Crystal record: Gd3ZrBi5 (P63/mcm)

The starting structure is that of La3ZrBi5 (P63/mcm), with La replaced by Gd.

VASP relaxed the atoms and the lattice in PBE+U, with PBE PAW potentials (Zr_sv, Gd, Bi), a 520 eV cutoff, Gaussian smearing of 0.1 eV, U = 6 eV on Gd f and 3×3×4 k-points along the computed cell's own vectors. The spins are collinear and spin–orbit coupling is left out, so no moment has an orbital part. An atom's moment is the part within a sphere round it, so the atoms' moments needn't add up to the cell's. In a test, a search of spin orders like the one below ended with antiparallel spins for three in four known antiferromagnets, and with parallel ones for seven in eight ferromagnets.

Computing times, on virtual CPUs of a shared server
Method | k-points | Work | Runs | Total CPU time
PBE+U (VASP) | 3×3×4 | 1 cell of 18 atoms, relaxed | 7 | 11 h
A total includes any relaxation, mostly from another method's geometry, and further runs for band edges, spin states, other properties or references, whose cells and meshes can differ.

The PBE+U formation energy is against the pure elements, each relaxed by the same method, and has no fitted corrections. In a test on known compounds, such values lay typically 0.05 eV per atom from measured enthalpies, and over 0.18 in one case of ten. It doesn't show whether the crystal is stable against other compounds.

The crystal is hexagonal (P63/mcm). Its 18-atom cell in fractional coordinates:
a, b, c = 9.618, 9.618, 6.516 Å; α, β, γ = 90°, 90°, 120°
Zr 0 0 0
Zr 0 0 0.5
Gd 0.6195 0 0.25
Gd 0.6195 0.6195 0.75
Gd 0 0.6195 0.25
Gd 0.3805 0 0.75
Gd 0.3805 0.3805 0.25
Gd 0 0.3805 0.75
Bi 0.2685 0 0.25
Bi 0.2685 0.2685 0.75
Bi 0 0.2685 0.25
Bi 0.7315 0 0.75
Bi 0.7315 0.7315 0.25
Bi 0 0.7315 0.75
Bi 0.3333 0.6667 0
Bi 0.6667 0.3333 0.5
Bi 0.6667 0.3333 0
Bi 0.3333 0.6667 0.5

Spin moments in μB, in the same order of atoms:
PBE+U: −0.01 −0.01 6.93 6.93 −6.95 6.93 6.93 −6.95 −0.02 −0.02 0.00 −0.02 −0.02 0.00 −0.02 −0.02 −0.02 −0.02

Property | Method and value
Net spin moment of the 18-atom cell | PBE+U gives 14.15 μB
Formation energy | PBE+U gives −0.671 eV/atom
Volume | PBE+U gives 29.00 Å³ per atom

In PBE+U the state given has antiparallel spins that don't cancel, and no gap or one of under 0.1 eV. Its spins started with sizes of 7 μB on Gd. The crystal was first relaxed from a start with parallel spins, and two other patterns of signs were then tried at that geometry. The lower lay 7 meV per atom of Gd below the first state, so it was relaxed in its turn and is the one given. The first had parallel spins, with a net moment of 42.37 μB for this cell. So small a difference leaves the true order open. The relaxation kept the symmetry of the atoms and their starting spins. Any distortions of under 0.02 Å were then averaged out.